Relaxed structures: In2Sn7

Biaxial strain was applied to In2Sn7 in the (0001) plane. Positive strain is tensile. Indices refer to the conventional cell of the ordered crystal (P-31m). On the cubic axes of the simpler crystal in which In and Sn aren't told apart, (0001) is of the type {111}. The atoms and the rest of the lattice relaxed, so that the only stress is the imposed one.

In2Sn7 (P-31m), -0.5% biaxial strain in the (0001) plane, relaxed in r2SCAN (VASP):
{"group": "P-31m", "cell": {"a": 5.762, "c": 8.476}, "sites": [["In", "2c", "1/3", "2/3", 0], ["Sn", "1a", 0, 0, 0], ["Sn", "6k", 0, 0.332, 0.3381]]}

In2Sn7 (P-31m), -0.5% biaxial strain in the (0001) plane, relaxed in PBEsol (VASP):
{"group": "P-31m", "cell": {"a": 5.71, "c": 8.346}, "sites": [["In", "2c", "1/3", "2/3", 0], ["Sn", "1a", 0, 0, 0], ["Sn", "6k", 0, 0.3324, 0.3361]]}

In2Sn7 (P-31m), +0.5% biaxial strain in the (0001) plane, relaxed in r2SCAN (VASP):
{"group": "P-31m", "cell": {"a": 5.82, "c": 8.419}, "sites": [["In", "2c", "1/3", "2/3", 0], ["Sn", "1a", 0, 0, 0], ["Sn", "6k", 0, 0.3315, 0.3375]]}

In2Sn7 (P-31m), +0.5% biaxial strain in the (0001) plane, relaxed in PBEsol (VASP):
{"group": "P-31m", "cell": {"a": 5.767, "c": 8.299}, "sites": [["In", "2c", "1/3", "2/3", 0], ["Sn", "1a", 0, 0, 0], ["Sn", "6k", 0, 0.3321, 0.336]]}

In2Sn7 (P-31m), +1% biaxial strain in the (0001) plane, relaxed in r2SCAN (VASP):
{"group": "P-31m", "cell": {"a": 5.849, "c": 8.387}, "sites": [["In", "2c", "1/3", "2/3", 0], ["Sn", "1a", 0, 0, 0], ["Sn", "6k", 0, 0.3312, 0.3375]]}

In2Sn7 (P-31m), +1% biaxial strain in the (0001) plane, relaxed in PBEsol (VASP):
{"group": "P-31m", "cell": {"a": 5.796, "c": 8.27}, "sites": [["In", "2c", "1/3", "2/3", 0], ["Sn", "1a", 0, 0, 0], ["Sn", "6k", 0, 0.3318, 0.3361]]}

In2Sn7 (P-31m), +1% biaxial strain in the (0001) plane, other dimensions held, relaxed in r2SCAN (VASP):
{"group": "P-31m", "cell": {"a": 5.849, "c": 8.449}, "sites": [["In", "2c", "1/3", "2/3", 0], ["Sn", "1a", 0, 0, 0], ["Sn", "6k", 0, 0.3312, 0.3382]]}

In2Sn7 (P-31m), +1% biaxial strain in the (0001) plane, other dimensions held, relaxed in PBEsol (VASP):
{"group": "P-31m", "cell": {"a": 5.796, "c": 8.324}, "sites": [["In", "2c", "1/3", "2/3", 0], ["Sn", "1a", 0, 0, 0], ["Sn", "6k", 0, 0.3318, 0.3364]]}
